Relaxed structures: SrPd2GeP

In SrPd2GeP, every Ge atom was replaced by Si, Ga or Sn. Each began in the structure of SrPd2GeP, and the atoms and the lattice relaxed within its symmetry.

SrPd2GeP (I4mm), relaxed in AM05 (VASP):
{"group": "I4mm", "cell": {"a": 4.288, "c": 9.932}, "sites": [["Ge", "2a", 0, 0, 0.6219], ["P", "2a", 0, 0, 0.3751], ["Pd", "4b", 0, 0.5, 0.2563], ["Sr", "2a", 0, 0, 0.9996]]}

SrPd2GeP (I4mm), relaxed in r2SCAN+SOC (our DFT code):
{"group": "I4mm", "cell": {"a": 4.328, "c": 9.989}, "sites": [["Ge", "2a", 0, 0, 0.622], ["P", "2a", 0, 0, 0.3778], ["Pd", "4b", 0, 0.5, 0.2551], ["Sr", "2a", 0, 0, 0.9992]]}

SrPd2GeP (I4mm), relaxed in r2SCAN-L (VASP):
{"group": "I4mm", "cell": {"a": 4.35, "c": 10.042}, "sites": [["Ge", "2a", 0, 0, 0.6213], ["P", "2a", 0, 0, 0.3793], ["Pd", "4b", 0, 0.5, 0.2548], ["Sr", "2a", 0, 0, 0.9989]]}

SrPd2SiP (I4mm), relaxed in PBEsol (our DFT code):
{"group": "I4mm", "cell": {"a": 4.222, "c": 9.818}, "sites": [["P", "2a", 0, 0, 0.3863], ["Pd", "4b", 0, 0.5, 0.2508], ["Si", "2a", 0, 0, 0.6228], ["Sr", "2a", 0, 0, 0.9985]]}

SrPd2SiP (I4mm), relaxed in r2SCAN+SOC (our DFT code):
{"group": "I4mm", "cell": {"a": 4.257, "c": 9.913}, "sites": [["P", "2a", 0, 0, 0.3896], ["Pd", "4b", 0, 0.5, 0.2493], ["Si", "2a", 0, 0, 0.6229], ["Sr", "2a", 0, 0, 0.998]]}

SrPd2SiP (I4mm), relaxed in r2SCAN-L (VASP):
{"group": "I4mm", "cell": {"a": 4.266, "c": 9.993}, "sites": [["P", "2a", 0, 0, 0.3924], ["Pd", "4b", 0, 0.5, 0.2487], ["Si", "2a", 0, 0, 0.6215], ["Sr", "2a", 0, 0, 0.9978]]}

SrPd2SiP (I4mm), relaxed in HSE06 (our DFT code):
{"group": "I4mm", "cell": {"a": 4.256, "c": 9.864}, "sites": [["P", "2a", 0, 0, 0.3895], ["Pd", "4b", 0, 0.5, 0.2498], ["Si", "2a", 0, 0, 0.6218], ["Sr", "2a", 0, 0, 0.9982]]}

SrPd2GaP (I4mm), relaxed in r2SCAN+SOC (our DFT code):
{"group": "I4mm", "cell": {"a": 4.335, "c": 10.017}, "sites": [["Ga", "2a", 0, 0, 0.6241], ["P", "2a", 0, 0, 0.3742], ["Pd", "4b", 0, 0.5, 0.2564], ["Sr", "2a", 0, 0, 0.9979]]}

SrPd2GaP (I4mm), relaxed in r2SCAN-L (VASP):
{"group": "I4mm", "cell": {"a": 4.341, "c": 10.097}, "sites": [["Ga", "2a", 0, 0, 0.6227], ["P", "2a", 0, 0, 0.3775], ["Pd", "4b", 0, 0.5, 0.2558], ["Sr", "2a", 0, 0, 0.9973]]}

SrPd2GaP (I4mm), relaxed in HSE06 (our DFT code):
{"group": "I4mm", "cell": {"a": 4.401, "c": 9.773}, "sites": [["Ga", "2a", 0, 0, 0.6239], ["P", "2a", 0, 0, 0.3709], ["Pd", "4b", 0, 0.5, 0.2579], ["Sr", "2a", 0, 0, 0.9985]]}

SrPd2SnP (I4mm), relaxed in AM05 (VASP):
{"group": "I4mm", "cell": {"a": 4.415, "c": 10.29}, "sites": [["P", "2a", 0, 0, 0.3632], ["Pd", "4b", 0, 0.5, 0.2644], ["Sn", "2a", 0, 0, 0.6211], ["Sr", "2a", 0, 0, 0.9959]]}

SrPd2SnP (I4mm), relaxed in r2SCAN+SOC (our DFT code):
{"group": "I4mm", "cell": {"a": 4.454, "c": 10.382}, "sites": [["P", "2a", 0, 0, 0.3656], ["Pd", "4b", 0, 0.5, 0.2634], ["Sn", "2a", 0, 0, 0.6217], ["Sr", "2a", 0, 0, 0.9949]]}

SrPd2SnP (I4mm), relaxed in r2SCAN-L (VASP):
{"group": "I4mm", "cell": {"a": 4.483, "c": 10.412}, "sites": [["P", "2a", 0, 0, 0.3666], ["Pd", "4b", 0, 0.5, 0.2633], ["Sn", "2a", 0, 0, 0.6209], ["Sr", "2a", 0, 0, 0.9949]]}

SrPd2SnP (I4mm), relaxed in HSE06 (our DFT code):
{"group": "I4mm", "cell": {"a": 4.486, "c": 10.211}, "sites": [["P", "2a", 0, 0, 0.3632], ["Pd", "4b", 0, 0.5, 0.2638], ["Sn", "2a", 0, 0, 0.6219], ["Sr", "2a", 0, 0, 0.9963]]}

SrPd2SiP (I4mm), held on the lattice of SrPd2GeP, relaxed in r2SCAN (our DFT code):
{"group": "I4mm", "cell": {"a": 4.328, "c": 9.987}, "sites": [["P", "2a", 0, 0, 0.3884], ["Pd", "4b", 0, 0.5, 0.249], ["Si", "2a", 0, 0, 0.6246], ["Sr", "2a", 0, 0, 0.998]]}

SrPd2SiP (I4mm), held on the lattice of SrPd2GeP, relaxed in PBEsol (our DFT code):
{"group": "I4mm", "cell": {"a": 4.288, "c": 9.918}, "sites": [["P", "2a", 0, 0, 0.3848], ["Pd", "4b", 0, 0.5, 0.2506], ["Si", "2a", 0, 0, 0.6246], ["Sr", "2a", 0, 0, 0.9985]]}

SrPd2SiP (I4mm), held on the lattice of SrPd2GeP, relaxed in r2SCAN+SOC (our DFT code):
{"group": "I4mm", "cell": {"a": 4.328, "c": 9.989}, "sites": [["P", "2a", 0, 0, 0.3886], ["Pd", "4b", 0, 0.5, 0.249], ["Si", "2a", 0, 0, 0.6245], ["Sr", "2a", 0, 0, 0.998]]}

SrPd2SiP (I4mm), held on the lattice of SrPd2GeP, relaxed in r2SCAN-L (VASP):
{"group": "I4mm", "cell": {"a": 4.35, "c": 10.042}, "sites": [["P", "2a", 0, 0, 0.3911], ["Pd", "4b", 0, 0.5, 0.2484], ["Si", "2a", 0, 0, 0.6233], ["Sr", "2a", 0, 0, 0.9979]]}

SrPd2SiP (I4mm), held on the lattice of SrPd2GeP, relaxed in HSE06 (our DFT code):
{"group": "I4mm", "cell": {"a": 4.342, "c": 9.889}, "sites": [["P", "2a", 0, 0, 0.388], ["Pd", "4b", 0, 0.5, 0.2497], ["Si", "2a", 0, 0, 0.6234], ["Sr", "2a", 0, 0, 0.9984]]}
